Cubic MgYAuCd from first principles

MgYAuCd was modelled from MgYAuIn (F-43m; itself made from MgSmCd2 by substitution) by replacing In by Cd.

How was it computed?
VASP relaxed the cell in PBE, with PBE PAW potentials (Mg, Y_sv, Cd, Au), a 450 eV cutoff, Gaussian smearing of 0.1 eV. A copy was also relaxed with the machine-learned potential PET-OMat-S.

Computing times, on virtual CPUs of a shared server
Method | k-points | One run
PBE (VASP) | 9×9×9 | 42 s on 1 CPU
LAK (VASP) | 9×9×9 | 3.9 min on 1 CPU
PET-OMat-S | n/a | under 1 s on 1 CPU
One run is the wall time to compute the 4-atom cell from scratch, at fixed geometry with those k-points, plus any analysis of its bands, orbitals and charges, which differs between methods.

The density of states is a broadened average over interpolated bands, and can be 20% or more from the value at the Fermi level itself. The Fermi velocity is from interpolated bands, which at times puts it 10 to 20% too low.

What does the calculation predict?
Property | Method and value
Formation energy (eV/atom) | PBE gives −0.551, PET-OMat-S gives −0.551
Volume per atom (Å³) | PBE gives 21.91, PET-OMat-S gives 21.81
Bulk modulus (GPa) | PET-OMat-S gives 67
Density of states at E_F (states/eV per atom) | PBE gives 0.51
Mean Fermi velocity (10⁵ m/s) | PBE gives 6.4

It has no band gap in PBE.

What is known of its stability?
At 0 K, PET-OMat-S finds no imaginary vibration in a supercell of 32 atoms.

Where are the atoms?
The crystal is cubic (F-43m). Its primitive cell in extended XYZ format, in Å:
4
Lattice="0 3.5255 3.5255 3.5255 0 3.5255 3.5255 3.5255 0" pbc="T T T"
Mg 3.525 3.525 3.525
Y 0 0 0
Cd 5.288 5.288 5.288
Au 1.763 1.763 1.763